Computed properties of CaMgZnSi2 (I-4m2)

CaMgZnSi2 was built from CaAgZnSi2 (I-4m2) by replacing Ag by Mg.

The geometry is from r2SCAN (our DFT code, 500 eV cutoff) under symmetry constraints. Single-point runs followed with RPA@r2SCAN (VASP). Values from the hybrid HSE06 (our DFT code) and PBEsol (our DFT code) follow a separate relaxation.

Computing times, on virtual CPUs of a shared AMD EPYC server
Method | k-points | One run
r2SCAN (our DFT code) | 9×9×9 | 54 s on 1 CPU
PBEsol (our DFT code) | 9×9×9 | 35 s on 1 CPU
SCAN (VASP) | 9×9×9 | not given
mBEEF (VASP) | 9×9×9 | not given
HSE06 (our DFT code) | 7×7×7 | 76 s on 2 CPUs
HISS (our DFT code) | 7×7×7 | 77 s on 2 CPUs
RPA@r2SCAN (VASP) | n/a | not given
One run is the wall time to compute the 5-atom cell from scratch, at fixed geometry with those k-points, plus any analysis of its bands, orbitals and charges, which differs between methods. The RPA's time for a cell covers about twenty starts of its program, on the primitive cell and several k-meshes, which count as one run.

The RPA's numerical error is about 5 meV per atom in a crystal with a clear gap and 15 in one without, or at times three times that, so it doesn't resolve smaller differences. HSE06 tends to make a metal's bands too wide and its moments too large, so a GGA is often nearer to measurement. The density of states is a broadened average over interpolated bands, and can be 20% or more from the value at the Fermi level itself.

The crystal is tetragonal (I-4m2). Its primitive cell in fractional coordinates:
a, b, c = 4.258, 4.258, 6.159 Å; α, β, γ = 110.23°, 69.77°, 90°
Si 0.3901 0.6099 0.2199
Si 0.6099 0.3901 0.7801
Ca 0 0 0
Zn 0.75 0.75 0.5
Mg 0.25 0.25 0.5

Property | Method and value
Formation energy (eV/atom) | r2SCAN gives −0.329, HSE06 gives −0.291, PBEsol gives −0.312, RPA@r2SCAN gives −0.268
Volume per atom (Å³) | r2SCAN gives 19.49, HSE06 gives 19.75, PBEsol gives 19.13
Bulk modulus (GPa) | r2SCAN gives 66, HSE06 gives 64, PBEsol gives 64
Density of states at E_F (states/eV per atom) | r2SCAN gives 0.25, HSE06 gives 0.17, PBEsol gives 0.36
Shear modulus (GPa) | r2SCAN gives 38, HSE06 gives 39, PBEsol gives 30
Debye temperature from elasticity (K) | r2SCAN gives 428, HSE06 gives 433, PBEsol gives 377

It has no band gap in r2SCAN. It has none in HSE06 or HISS either.

At 0 K, PBEsol finds no imaginary vibration at the zone centre.